Relaxed structures: Mg3CdSn2O8

In Mg3CdSn2O8, one Sn atom in 4 was replaced by Si, Nb or In. All runs used one cell of 28 atoms, in which the atoms and the lattice relaxed.

Mg3CdSn2O8 (C2/m), relaxed in r2SCAN:
{"group": "C2/m", "cell": {"a": 10.631, "b": 6.279, "c": 6.172, "beta": 123.75}, "sites": [["Cd", "2b", 0, 0.5, 0], ["Mg", "2d", 0, 0.5, 0.5], ["Mg", "4i", 0.1099, 0, 0.8578], ["O", "4i", 0.2422, 0, 0.7189], ["O", "4i", 0.2472, 0.5, 0.731], ["O", "8j", 0.0201, 0.2587, 0.2859], ["Sn", "4f", 0.25, 0.25, 0.5]]}

Mg3CdSn2O8 (C2/m), relaxed in PBEsol:
{"group": "C2/m", "cell": {"a": 10.653, "b": 6.291, "c": 6.172, "beta": 123.82}, "sites": [["Cd", "2b", 0, 0.5, 0], ["Mg", "2d", 0, 0.5, 0.5], ["Mg", "4i", 0.1095, 0, 0.8582], ["O", "4i", 0.2424, 0, 0.7202], ["O", "4i", 0.2472, 0.5, 0.7317], ["O", "8j", 0.0197, 0.2592, 0.2853], ["Sn", "4f", 0.25, 0.25, 0.5]]}

Si substituting for Sn in Mg3CdSn2O8 (C2/m), 1 in 4, relaxed in r2SCAN:
28
Lattice="-0.0088 -6.1481 -0.0154 -1.831 -3.0893 -5.1202 8.6745 3.074 -5.0063" pbc="T T T"
O 6.064 -4.551 -8.671
O 6.288 -1.562 -8.558
Mg 5.193 -3.037 -7.564
O 1.637 -6.173 -6.456
O 4.211 -4.58 -6.517
O 1.638 -3.087 -6.504
O 7.009 -2.958 -6.456
O 4.196 -1.597 -6.52
O 6.995 -0.173 -6.549
Mg -0.263 -3.085 -5.837
Mg 5.128 -0.045 -5.785
Cd 3.417 -3.082 -5.071
Mg 1.707 -6.119 -4.357
Mg 7.097 -3.079 -4.305
O -0.175 -3.205 -3.686
O 5.198 0.009 -3.686
O -0.161 -5.99 -3.593
O 2.639 -4.566 -3.622
O 5.196 -3.076 -3.638
O 2.624 -1.583 -3.624
Si -0.92 -4.619 -2.568
Mg 1.641 -3.127 -2.578
Sn -0.916 -1.545 -2.56
Sn 4.333 -1.537 -2.511
Sn 4.337 1.537 -2.503
O 0.546 -4.602 -1.584
O 0.77 -1.613 -1.471
Cd -0.004 -3.074 -0.008

Si substituting for Sn in Mg3CdSn2O8 (C2/m), 1 in 4, relaxed in PBEsol:
28
Lattice="-0.0074 -6.1595 -0.0191 -1.8359 -3.0976 -5.1185 8.6928 3.0746 -4.9983" pbc="T T T"
O 6.075 -4.563 -8.667
O 6.3 -1.571 -8.556
Mg 5.203 -3.047 -7.561
O 1.636 -6.19 -6.45
O 4.222 -4.589 -6.512
O 1.638 -3.098 -6.493
O 4.206 -1.607 -6.513
O 7.008 -0.182 -6.537
O 7.025 -2.964 -6.45
Mg -0.269 -3.093 -5.828
Mg 5.134 -0.048 -5.778
Cd 3.425 -3.091 -5.068
Mg 1.715 -6.135 -4.358
Mg 7.119 -3.09 -4.308
O -0.176 -3.219 -3.686
O 5.213 0.007 -3.685
O -0.158 -6 -3.599
O 2.643 -4.575 -3.623
O 5.211 -3.084 -3.643
O 2.628 -1.593 -3.624
Si -0.922 -4.629 -2.569
Mg 1.647 -3.136 -2.575
Sn -0.918 -1.549 -2.559
Sn 4.343 -1.542 -2.509
Sn 4.346 1.537 -2.499
O 0.55 -4.611 -1.58
O 0.774 -1.62 -1.469
Cd -0.004 -3.08 -0.01

Nb substituting for Sn in Mg3CdSn2O8 (C2/m), 1 in 4, spin-polarized, relaxed in r2SCAN:
28
Lattice="0.0044 -6.3127 0.004 -1.824 -3.1519 -5.1245 8.7767 3.1533 -5.0695" pbc="T T T"
O 6.156 -4.653 -8.763
O 6.203 -1.589 -8.702
Mg 5.22 -3.164 -7.628
O 4.269 -1.634 -6.552
O 1.735 -6.312 -6.484
O 4.265 -4.678 -6.545
O 1.721 -3.153 -6.548
O 7.045 -3.17 -6.456
O 7.019 0.024 -6.527
Mg -0.15 -3.17 -5.822
Mg 5.148 0.003 -5.814
Cd 3.479 -3.156 -5.095
Mg 1.809 -6.314 -4.376
Mg 7.107 -3.141 -4.368
O -0.062 -6.335 -3.663
O -0.088 -3.141 -3.734
O 5.222 0.001 -3.706
O 2.688 -4.677 -3.638
O 5.236 -3.158 -3.642
O 2.692 -1.633 -3.644
Nb -0.91 -4.732 -2.56
Mg 1.737 -3.148 -2.562
Sn -0.912 -1.576 -2.562
Sn 4.391 -1.58 -2.533
Sn 4.388 1.577 -2.535
O 0.754 -4.722 -1.488
O 0.801 -1.658 -1.427
Cd 0.002 -3.156 0.002

Nb substituting for Sn in Mg3CdSn2O8 (C2/m), 1 in 4, spin-polarized, relaxed in PBEsol:
28
Lattice="0.0023 -6.333 -0.0133 -1.8374 -3.1767 -5.1343 8.7913 3.1525 -5.0457" pbc="T T T"
O 6.144 -4.673 -8.774
O 6.222 -1.606 -8.704
Mg 5.211 -3.185 -7.636
O 4.277 -1.663 -6.554
O 1.721 -6.354 -6.488
O 4.273 -4.709 -6.546
O 1.712 -3.187 -6.542
O 7.063 -3.143 -6.467
O 7.03 -0.053 -6.531
Mg -0.162 -3.212 -5.829
Mg 5.142 -0.024 -5.804
Cd 3.478 -3.179 -5.097
Mg 1.814 -6.334 -4.39
Mg 7.118 -3.146 -4.365
O -0.074 -6.304 -3.662
O -0.107 -3.214 -3.726
O 5.244 -3.17 -3.652
O 5.235 -0.003 -3.706
O 2.679 -4.694 -3.64
O 2.683 -1.648 -3.647
Nb -0.918 -4.755 -2.574
Mg 1.745 -3.172 -2.557
Sn -0.919 -1.588 -2.567
Sn 4.397 -1.59 -2.53
Sn 4.396 1.576 -2.523
O 0.734 -4.751 -1.49
O 0.813 -1.684 -1.419
Cd 0.001 -3.167 -0.007

In substituting for Sn in Mg3CdSn2O8 (C2/m), 1 in 4, spin-polarized, relaxed in r2SCAN:
28
Lattice="0.0054 -6.2791 0.0228 -1.8772 -3.1194 -5.1221 8.7995 3.1505 -5.0019" pbc="T T T"
O 6.077 -1.648 -8.763
O 6.15 -4.633 -8.732
Mg 5.201 -3.121 -7.586
O 4.236 -4.63 -6.512
O 1.694 -3.11 -6.496
O 4.24 -1.598 -6.515
O 1.713 -6.249 -6.435
O 6.973 -3.187 -6.387
O 6.997 0.088 -6.437
Mg 5.135 0.037 -5.768
Mg -0.176 -3.087 -5.747
Cd 3.464 -3.124 -5.051
Mg 7.104 -3.161 -4.354
Mg 1.793 -6.285 -4.333
O -0.07 -6.336 -3.664
O -0.045 -3.061 -3.715
O 5.215 0.001 -3.667
O 2.688 -4.65 -3.586
O 5.234 -3.138 -3.606
O 2.692 -1.619 -3.589
Sn -0.939 -1.56 -2.561
In -0.936 -4.699 -2.55
Mg 1.726 -3.127 -2.515
Sn 4.402 -1.564 -2.49
Sn 4.4 1.575 -2.501
O 0.777 -1.615 -1.369
O 0.85 -4.6 -1.338
Cd 0.003 -3.14 0.011

In substituting for Sn in Mg3CdSn2O8 (C2/m), 1 in 4, spin-polarized, relaxed in PBEsol:
28
Lattice="0.0059 -6.2886 0.0228 -1.8808 -3.124 -5.1195 8.8125 3.1545 -4.9976" pbc="T T T"
O 6.088 -1.654 -8.753
O 6.155 -4.64 -8.723
Mg 5.214 -3.125 -7.581
O 4.243 -4.632 -6.499
O 1.692 -3.115 -6.487
O 4.246 -1.605 -6.501
O 1.71 -6.259 -6.43
O 6.982 -3.191 -6.378
O 7.009 0.085 -6.422
Mg 5.141 0.037 -5.758
Mg -0.19 -3.089 -5.746
Cd 3.469 -3.129 -5.047
Mg 1.797 -6.295 -4.336
Mg 7.128 -3.169 -4.348
O -0.072 -6.343 -3.672
O -0.044 -3.067 -3.716
O 5.228 0.001 -3.665
O 2.692 -4.653 -3.593
O 5.246 -3.143 -3.607
O 2.695 -1.626 -3.595
Sn -0.94 -1.562 -2.56
In -0.937 -4.706 -2.548
Mg 1.723 -3.133 -2.513
Sn 4.409 -1.567 -2.487
Sn 4.406 1.577 -2.499
O 0.782 -1.618 -1.372
O 0.849 -4.604 -1.341
Cd 0.003 -3.144 0.011
